Relaxed structures: La4Y2O9

In La4Y2O9, every Y atom was replaced by Sc or Lu. Each began in the structure of La4Y2O9, and the atoms and the lattice relaxed within its symmetry.

La4Y2O9 (P3m1), relaxed in r2SCAN:
{"group": "P3m1", "cell": {"a": 3.849, "c": 18.107}, "sites": [["La", "1a", 0, 0, 0.9148], ["La", "1c", "2/3", "1/3", 0.0863], ["La", "1c", "2/3", "1/3", 0.4123], ["La", "1c", "2/3", "1/3", 0.7382], ["O", "1a", 0, 0, 0.1284], ["O", "1a", 0, 0, 0.4544], ["O", "1a", 0, 0, 0.7804], ["O", "1b", "1/3", "2/3", 0.0062], ["O", "1b", "1/3", "2/3", 0.3336], ["O", "1b", "1/3", "2/3", 0.6594], ["O", "1c", "2/3", "1/3", 0.2257], ["O", "1c", "2/3", "1/3", 0.5518], ["O", "1c", "2/3", "1/3", 0.8801], ["Y", "1a", 0, 0, 0.2512], ["Y", "1a", 0, 0, 0.5772]]}

La4Sc2O9 (P3m1), unstable to distortion according to a learned potential, relaxed in r2SCAN:
{"group": "P3m1", "cell": {"a": 3.791, "c": 17.733}, "sites": [["La", "1a", 0, 0, 0.9115], ["La", "1c", "2/3", "1/3", 0.0901], ["La", "1c", "2/3", "1/3", 0.4086], ["La", "1c", "2/3", "1/3", 0.7266], ["O", "1a", 0, 0, 0.1389], ["O", "1a", 0, 0, 0.4574], ["O", "1a", 0, 0, 0.7766], ["O", "1b", "1/3", "2/3", 0.0138], ["O", "1b", "1/3", "2/3", 0.3344], ["O", "1b", "1/3", "2/3", 0.6525], ["O", "1c", "2/3", "1/3", 0.2349], ["O", "1c", "2/3", "1/3", 0.5539], ["O", "1c", "2/3", "1/3", 0.8801], ["Sc", "1a", 0, 0, 0.251], ["Sc", "1a", 0, 0, 0.5697]]}

La4Lu2O9 (P3m1), relaxed in r2SCAN:
{"group": "P3m1", "cell": {"a": 3.824, "c": 18.003}, "sites": [["La", "1a", 0, 0, 0.9135], ["La", "1c", "2/3", "1/3", 0.0874], ["La", "1c", "2/3", "1/3", 0.4109], ["La", "1c", "2/3", "1/3", 0.7342], ["Lu", "1a", 0, 0, 0.2513], ["Lu", "1a", 0, 0, 0.5749], ["O", "1a", 0, 0, 0.132], ["O", "1a", 0, 0, 0.4554], ["O", "1a", 0, 0, 0.7791], ["O", "1b", "1/3", "2/3", 0.0086], ["O", "1b", "1/3", "2/3", 0.3337], ["O", "1b", "1/3", "2/3", 0.657], ["O", "1c", "2/3", "1/3", 0.2293], ["O", "1c", "2/3", "1/3", 0.5529], ["O", "1c", "2/3", "1/3", 0.8799]]}

La4Sc2O9 (P3m1), held on the lattice of La4Y2O9, relaxed in PBEsol:
{"group": "P3m1", "cell": {"a": 3.824, "c": 17.862}, "sites": [["La", "1a", 0, 0, 0.9095], ["La", "1c", "2/3", "1/3", 0.0897], ["La", "1c", "2/3", "1/3", 0.4082], ["La", "1c", "2/3", "1/3", 0.726], ["O", "1a", 0, 0, 0.1387], ["O", "1a", 0, 0, 0.4572], ["O", "1a", 0, 0, 0.7766], ["O", "1b", "1/3", "2/3", 0.016], ["O", "1b", "1/3", "2/3", 0.3369], ["O", "1b", "1/3", "2/3", 0.6548], ["O", "1c", "2/3", "1/3", 0.2346], ["O", "1c", "2/3", "1/3", 0.5535], ["O", "1c", "2/3", "1/3", 0.8812], ["Sc", "1a", 0, 0, 0.2492], ["Sc", "1a", 0, 0, 0.5679]]}

La4Sc2O9 (P3m1), held on the lattice of La4Y2O9, relaxed in r2SCAN:
{"group": "P3m1", "cell": {"a": 3.849, "c": 18.109}, "sites": [["La", "1a", 0, 0, 0.9094], ["La", "1c", "2/3", "1/3", 0.0898], ["La", "1c", "2/3", "1/3", 0.408], ["La", "1c", "2/3", "1/3", 0.7257], ["O", "1a", 0, 0, 0.1392], ["O", "1a", 0, 0, 0.4575], ["O", "1a", 0, 0, 0.7767], ["O", "1b", "1/3", "2/3", 0.0165], ["O", "1b", "1/3", "2/3", 0.3369], ["O", "1b", "1/3", "2/3", 0.6546], ["O", "1c", "2/3", "1/3", 0.2345], ["O", "1c", "2/3", "1/3", 0.5532], ["O", "1c", "2/3", "1/3", 0.8823], ["Sc", "1a", 0, 0, 0.2487], ["Sc", "1a", 0, 0, 0.5671]]}
